Relaxed structures: TiMnO4

In TiMnO4, one Mn atom in 5 was replaced by V or Fe. All runs used one cell of 30 atoms, in which the atoms and the lattice relaxed.

V substituting for Mn in TiMnO4 (I-4m2), 1 in 5, spin-polarized, relaxed in r2SCAN (VASP):
{"group": "I-4", "cell": {"a": 8.398, "c": 9.334}, "sites": [["Mn", "8g", 0.0995, 0.3014, 0.501], ["O", "4e", 0, 0, 0.2065], ["O", "4f", 0, 0.5, 0.0369], ["O", "8g", 0.0964, 0.8053, 0.9609], ["O", "8g", 0.0999, 0.7978, 0.5358], ["O", "8g", 0.1008, 0.3009, 0.7025], ["O", "8g", 0.101, 0.3005, 0.2983], ["Ti", "2c", 0, 0.5, 0.25], ["Ti", "8g", 0.1001, 0.8, 0.7453], ["V", "2a", 0, 0, 0]]}

V substituting for Mn in TiMnO4 (I-4m2), 1 in 5, spin-polarized, relaxed in PBEsol (Quantum ESPRESSO):
{"group": "I-4", "cell": {"a": 8.354, "c": 9.34}, "sites": [["Mn", "8g", 0.0997, 0.3014, 0.5013], ["O", "4e", 0, 0, 0.2063], ["O", "4f", 0, 0.5, 0.0374], ["O", "8g", 0.0969, 0.8046, 0.9606], ["O", "8g", 0.1001, 0.798, 0.5363], ["O", "8g", 0.1005, 0.301, 0.7016], ["O", "8g", 0.1014, 0.3009, 0.2993], ["Ti", "2c", 0, 0.5, 0.25], ["Ti", "8g", 0.1001, 0.8003, 0.7454], ["V", "2a", 0, 0, 0]]}

Fe substituting for Mn in TiMnO4 (I-4m2), 1 in 5, spin-polarized, relaxed in r2SCAN (VASP):
{"group": "I-4", "cell": {"a": 8.419, "c": 9.242}, "sites": [["Fe", "2a", 0, 0, 0], ["Mn", "8g", 0.0978, 0.2988, 0.5005], ["O", "4e", 0, 0, 0.1976], ["O", "4f", 0, 0.5, 0.0362], ["O", "8g", 0.097, 0.2989, 0.2964], ["O", "8g", 0.0985, 0.2975, 0.7046], ["O", "8g", 0.1013, 0.8016, 0.5375], ["O", "8g", 0.1031, 0.796, 0.964], ["Ti", "2c", 0, 0.5, 0.25], ["Ti", "8g", 0.1039, 0.7978, 0.7519]]}

Fe substituting for Mn in TiMnO4 (I-4m2), 1 in 5, spin-polarized, relaxed in PBEsol (Quantum ESPRESSO):
{"group": "I-4", "cell": {"a": 8.382, "c": 9.243}, "sites": [["Fe", "2a", 0, 0, 0], ["Mn", "8g", 0.098, 0.2989, 0.5004], ["O", "4e", 0, 0, 0.1967], ["O", "4f", 0, 0.5, 0.0368], ["O", "8g", 0.0965, 0.2984, 0.2968], ["O", "8g", 0.099, 0.2975, 0.7038], ["O", "8g", 0.1012, 0.8014, 0.5381], ["O", "8g", 0.1025, 0.7963, 0.9641], ["Ti", "2c", 0, 0.5, 0.25], ["Ti", "8g", 0.1035, 0.7981, 0.7517]]}
